Computed properties of Ta3NbRu4Sb4 (P-43m)

Ta3NbRu4Sb4 was derived from TaRuSb (F-43m) by replacing 25% of the Ta by Nb in an ordered pattern.

PBEsol: plane-wave DFT (VASP), gave the structure
HSE06: hybrid DFT (VASP), at the PBEsol geometry
PET-OMAD-S: machine-learned potential, relaxed for itself

Computing times, on virtual CPUs of a shared Intel Xeon server
Method | k-points | One run
PBEsol (VASP) | 4×4×4 | 79 s on 1 CPU
HSE06 (VASP) | 2×2×2 | 56 s on 8 CPUs
PET-OMAD-S | n/a | under 1 s on 1 CPU
One run is the wall time to compute the 12-atom cell from scratch, at fixed geometry with those k-points, plus any analysis of its bands, orbitals and charges, which differs between methods.

The thermal expansion is from quasi-harmonic theory to first order, for the perfect crystal. Against 85 measured crystals, PBEsol's mean coefficient was typically 8% off in insulators and 12% in metals, mostly too low, and one time in ten a quarter off or more. The phonons were computed in supercells, with k-meshes of their own. The learned potential's expansion is only a rough guide: typically 10% off PBEsol's, and at times a third or more.

The crystal is cubic (P-43m). Its primitive cell in fractional coordinates:
a, b, c = 6.123, 6.123, 6.123 Å; α, β, γ = 90°, 90°, 90°
Ru 0.2503 0.2503 0.2503
Ru 0.2503 0.7497 0.7497
Ru 0.7497 0.2503 0.7497
Ru 0.7497 0.7497 0.2503
Sb 0.5 0.5 0.5
Sb 0.5 0 0
Sb 0 0.5 0
Sb 0 0 0.5
Nb 0 0 0
Ta 0 0.5 0.5
Ta 0.5 0 0.5
Ta 0.5 0.5 0

Property | Method and value
Band gap (eV) | PBEsol gives 0.47, HSE06 gives 1.19
Formation energy (eV/atom) | PBEsol gives −0.376, PET-OMAD-S gives −0.368
Volume per atom (Å³) | PBEsol gives 19.13, PET-OMAD-S gives 19.13
Mean linear thermal expansion coefficient at 300 K (10⁻⁶/K) | PBEsol gives 5.71, PET-OMAD-S gives 5.12

In PBEsol the gap is indirect; the conduction edge is mainly Ta d and Nb d.

At 0 K, PBEsol finds no imaginary vibration at the zone centre.